Relaxed structures: SrFe4Cu3O12

In SrFe4Cu3O12, one Cu atom in 6 was replaced by Mn or Ag. All runs used one cell of 40 atoms, in which the atoms and the lattice relaxed.

SrFe4Cu3O12 (Im-3), spin-polarized, relaxed in PBEsol:
{"group": "Im-3", "cell": {"a": 7.166}, "sites": [["Cu", "6b", 0, 0, 0.5], ["Fe", "8c", 0.25, 0.25, 0.25], ["O", "24g", 0, 0.3083, 0.1824], ["Sr", "2a", 0, 0, 0]]}

Mn substituting for Cu in SrFe4Cu3O12 (Im-3), 1 in 6, spin-polarized, relaxed in r2SCAN (doubtful):
{"group": "Pmmm", "cell": {"a": 7.287, "b": 7.314, "c": 7.322}, "sites": [["Cu", "1b", 0.5, 0, 0], ["Cu", "1c", 0, 0, 0.5], ["Cu", "1d", 0.5, 0, 0.5], ["Cu", "1f", 0.5, 0.5, 0], ["Cu", "1g", 0, 0.5, 0.5], ["Fe", "8A", 0.2511, 0.2482, 0.2522], ["Mn", "1e", 0, 0.5, 0], ["O", "4u", 0, 0.1802, 0.3083], ["O", "4v", 0.5, 0.3191, 0.1924], ["O", "4w", 0.3084, 0, 0.1812], ["O", "4x", 0.189, 0.5, 0.3162], ["O", "4y", 0.1793, 0.3089, 0], ["O", "4z", 0.3193, 0.1922, 0.5], ["Sr", "1a", 0, 0, 0], ["Sr", "1h", 0.5, 0.5, 0.5]]}

Mn substituting for Cu in SrFe4Cu3O12 (Im-3), 1 in 6, spin-polarized, relaxed in PBEsol (doubtful):
{"group": "Pmmm", "cell": {"a": 7.142, "b": 7.146, "c": 7.176}, "sites": [["Cu", "1b", 0.5, 0, 0], ["Cu", "1d", 0.5, 0, 0.5], ["Cu", "1e", 0, 0.5, 0], ["Cu", "1f", 0.5, 0.5, 0], ["Cu", "1g", 0, 0.5, 0.5], ["Fe", "8A", 0.2512, 0.2525, 0.248], ["Mn", "1c", 0, 0, 0.5], ["O", "4u", 0, 0.3086, 0.1815], ["O", "4v", 0.5, 0.1927, 0.3172], ["O", "4w", 0.1818, 0, 0.3076], ["O", "4x", 0.3177, 0.5, 0.1928], ["O", "4y", 0.3085, 0.1834, 0], ["O", "4z", 0.1884, 0.3137, 0.5], ["Sr", "1a", 0, 0, 0], ["Sr", "1h", 0.5, 0.5, 0.5]]}

Ag substituting for Cu in SrFe4Cu3O12 (Im-3), 1 in 6, spin-polarized, relaxed in r2SCAN (doubtful):
{"group": "Pmmm", "cell": {"a": 7.313, "b": 7.316, "c": 7.329}, "sites": [["Ag", "1e", 0, 0.5, 0], ["Cu", "1b", 0.5, 0, 0], ["Cu", "1c", 0, 0, 0.5], ["Cu", "1d", 0.5, 0, 0.5], ["Cu", "1f", 0.5, 0.5, 0], ["Cu", "1g", 0, 0.5, 0.5], ["Fe", "8A", 0.252, 0.2481, 0.253], ["O", "4u", 0, 0.1814, 0.3079], ["O", "4v", 0.5, 0.3187, 0.1938], ["O", "4w", 0.3094, 0, 0.183], ["O", "4x", 0.1938, 0.5, 0.3192], ["O", "4y", 0.1896, 0.2983, 0], ["O", "4z", 0.3192, 0.1914, 0.5], ["Sr", "1a", 0, 0, 0], ["Sr", "1h", 0.5, 0.5, 0.5]]}

Ag substituting for Cu in SrFe4Cu3O12 (Im-3), 1 in 6, spin-polarized, relaxed in PBEsol (doubtful):
{"group": "Pmmm", "cell": {"a": 7.184, "b": 7.208, "c": 7.219}, "sites": [["Ag", "1c", 0, 0, 0.5], ["Cu", "1b", 0.5, 0, 0], ["Cu", "1d", 0.5, 0, 0.5], ["Cu", "1e", 0, 0.5, 0], ["Cu", "1f", 0.5, 0.5, 0], ["Cu", "1g", 0, 0.5, 0.5], ["Fe", "8A", 0.2521, 0.2522, 0.2481], ["O", "4u", 0, 0.1928, 0.2962], ["O", "4v", 0.5, 0.3182, 0.1915], ["O", "4w", 0.3083, 0, 0.1821], ["O", "4x", 0.1937, 0.5, 0.3181], ["O", "4y", 0.1845, 0.3104, 0], ["O", "4z", 0.3182, 0.1932, 0.5], ["Sr", "1a", 0, 0, 0], ["Sr", "1h", 0.5, 0.5, 0.5]]}
